Relaxed structures: Ge3Si3N8

In Ge3Si3N8, one Ge atom in 6 was replaced by C, Hf or Pb. All runs used one cell of 28 atoms, in which the atoms and the lattice relaxed.

C substituting for Ge in Ge3Si3N8 (P-6), 1 in 6, relaxed in r2SCAN (VASP):
28
Lattice="0 0 -5.8948 3.8703 -6.6025 0 -3.863 -6.5983 0" pbc="T T T"
N -1.21 -11.074 -4.935
N 2.446 -8.684 -4.935
N -1.325 -6.901 -4.935
C 1.421 -5.451 -4.935
Ge -1.557 -5.113 -4.935
N 0.217 -4.554 -4.935
Ge 0.325 -2.722 -4.935
N 1.454 -6.335 -3.689
Si -0.29 -10.555 -3.492
N 0.028 -8.847 -3.497
Si 1.595 -8.087 -3.534
Si -1.308 -7.776 -3.464
N -2.596 -4.682 -3.503
N 1.102 -2.072 -3.449
N -1.026 -10.977 -1.988
N 2.362 -8.364 -1.988
N -1.254 -6.869 -1.988
Ge 1.358 -5.445 -1.988
Ge -1.717 -5.092 -1.988
N -0.081 -4.326 -1.988
Ge 0.172 -2.534 -1.988
Si -0.29 -10.555 -0.483
N 0.028 -8.847 -0.478
Si -1.308 -7.776 -0.511
N -2.596 -4.682 -0.472
N 1.102 -2.072 -0.526
Si 1.595 -8.087 -0.441
N 1.454 -6.335 -0.286

C substituting for Ge in Ge3Si3N8 (P-6), 1 in 6, relaxed in PBEsol (VASP):
28
Lattice="0 0 -5.8995 3.8749 -6.6034 0 -3.8709 -6.6011 0" pbc="T T T"
N -1.235 -11.084 -4.939
N 2.457 -8.706 -4.939
N -1.323 -6.889 -4.939
C 1.417 -5.457 -4.939
Ge -1.561 -5.098 -4.939
N 0.222 -4.559 -4.939
Ge 0.341 -2.728 -4.939
N 1.454 -6.338 -3.701
Si -0.308 -10.561 -3.497
N 0.028 -8.852 -3.501
Si 1.6 -8.095 -3.54
Si -1.304 -7.768 -3.467
N -2.61 -4.687 -3.507
N 1.11 -2.067 -3.451
N -1.046 -10.988 -1.989
N 2.372 -8.365 -1.989
N -1.241 -6.856 -1.989
Ge 1.344 -5.46 -1.989
Ge -1.728 -5.082 -1.989
N -0.086 -4.325 -1.989
Ge 0.18 -2.533 -1.989
Si -0.308 -10.561 -0.482
N 0.028 -8.852 -0.477
Si -1.304 -7.768 -0.511
N -2.61 -4.687 -0.471
N 1.11 -2.067 -0.527
Si 1.6 -8.095 -0.439
N 1.454 -6.338 -0.278

Hf substituting for Ge in Ge3Si3N8 (P-6), 1 in 6, relaxed in r2SCAN (VASP):
28
Lattice="0 0 -6.0456 3.9769 -6.8854 0 -3.8894 -6.8348 0" pbc="T T T"
N -0.881 -11.298 -5.061
N 2.44 -8.889 -5.061
N -1.252 -7.1 -5.061
Hf 1.433 -5.725 -5.061
Ge -1.722 -5.255 -5.061
N -0.104 -4.444 -5.061
Ge 0.193 -2.658 -5.061
N 1.113 -2.141 -3.557
Si -0.155 -10.868 -3.541
N 0.056 -9.144 -3.527
Si 1.678 -8.535 -3.51
Si -1.301 -8.051 -3.545
N -2.615 -4.827 -3.527
N 1.575 -6.835 -3.44
N -0.968 -11.324 -2.038
N 2.489 -9.077 -2.038
N -1.323 -7.131 -2.038
Ge 1.524 -5.721 -2.038
Ge -1.649 -5.294 -2.038
N 0.064 -4.599 -2.038
Ge 0.277 -2.765 -2.038
N 0.056 -9.144 -0.55
Si 1.678 -8.535 -0.567
N 1.575 -6.835 -0.637
N -2.615 -4.827 -0.55
Si -0.155 -10.868 -0.536
Si -1.301 -8.051 -0.532
N 1.113 -2.141 -0.52

Hf substituting for Ge in Ge3Si3N8 (P-6), 1 in 6, relaxed in PBEsol (VASP):
28
Lattice="0 0 -6.0522 3.9901 -6.8969 0 -3.8816 -6.8342 0" pbc="T T T"
N -0.886 -11.316 -5.067
N 2.465 -8.907 -5.067
N -1.219 -7.086 -5.067
Hf 1.422 -5.749 -5.067
Ge -1.721 -5.245 -5.067
N -0.096 -4.445 -5.067
Ge 0.21 -2.66 -5.067
N 1.125 -2.135 -3.562
Si -0.155 -10.879 -3.545
N 0.071 -9.154 -3.531
Si 1.702 -8.556 -3.513
Si -1.276 -8.042 -3.549
N -2.621 -4.829 -3.531
N 1.586 -6.85 -3.442
N -0.97 -11.331 -2.041
N 2.515 -9.103 -2.041
N -1.3 -7.119 -2.041
Ge 1.518 -5.734 -2.041
Ge -1.649 -5.283 -2.041
N 0.069 -4.6 -2.041
Ge 0.298 -2.767 -2.041
N 0.071 -9.154 -0.55
Si 1.702 -8.556 -0.569
N 1.586 -6.85 -0.639
N -2.621 -4.829 -0.55
Si -0.155 -10.879 -0.537
Si -1.276 -8.042 -0.533
N 1.125 -2.135 -0.52

Pb substituting for Ge in Ge3Si3N8 (P-6), 1 in 6, relaxed in r2SCAN (VASP):
28
Lattice="0 0 -6.06 3.9393 -6.9008 0 -3.9241 -6.8919 0" pbc="T T T"
N -0.93 -11.252 -5.073
N 2.378 -8.964 -5.073
N -1.355 -7.151 -5.073
Pb 1.399 -5.754 -5.073
Ge -1.798 -5.306 -5.073
N -0.195 -4.446 -5.073
Ge 0.185 -2.67 -5.073
Si -1.369 -8.097 -3.55
N 1.096 -2.162 -3.56
Si -0.22 -10.887 -3.544
N 0.009 -9.164 -3.527
Si 1.642 -8.595 -3.517
N -2.657 -4.861 -3.526
N 1.666 -6.897 -3.402
N -1.042 -11.338 -2.043
N 2.429 -9.169 -2.043
N -1.388 -7.173 -2.043
Ge 1.548 -5.746 -2.043
Ge -1.676 -5.327 -2.043
N 0.057 -4.659 -2.043
Ge 0.268 -2.816 -2.043
N 1.666 -6.897 -0.684
N 0.009 -9.164 -0.56
Si 1.642 -8.595 -0.57
N -2.657 -4.861 -0.56
Si -0.22 -10.887 -0.543
Si -1.369 -8.097 -0.537
N 1.096 -2.162 -0.527

Pb substituting for Ge in Ge3Si3N8 (P-6), 1 in 6, relaxed in PBEsol (VASP):
28
Lattice="0 0 -6.065 3.9409 -6.9076 0 -3.9254 -6.8985 0" pbc="T T T"
N -0.956 -11.26 -5.078
N 2.387 -8.991 -5.078
N -1.349 -7.142 -5.078
Pb 1.388 -5.779 -5.078
Ge -1.805 -5.298 -5.078
N -0.191 -4.453 -5.078
Ge 0.199 -2.678 -5.078
Si -1.365 -8.091 -3.553
N 1.1 -2.157 -3.562
Si -0.237 -10.894 -3.547
N 0.008 -9.17 -3.529
Si 1.651 -8.618 -3.519
N -2.67 -4.863 -3.53
N 1.688 -6.912 -3.405
N -1.064 -11.342 -2.045
N 2.438 -9.2 -2.045
N -1.381 -7.163 -2.045
Ge 1.542 -5.761 -2.045
Ge -1.683 -5.316 -2.045
N 0.057 -4.665 -2.045
Ge 0.285 -2.824 -2.045
N 1.688 -6.912 -0.685
N 0.008 -9.17 -0.561
Si 1.651 -8.618 -0.571
N -2.67 -4.863 -0.56
Si -0.237 -10.894 -0.543
Si -1.365 -8.091 -0.537
N 1.1 -2.157 -0.528
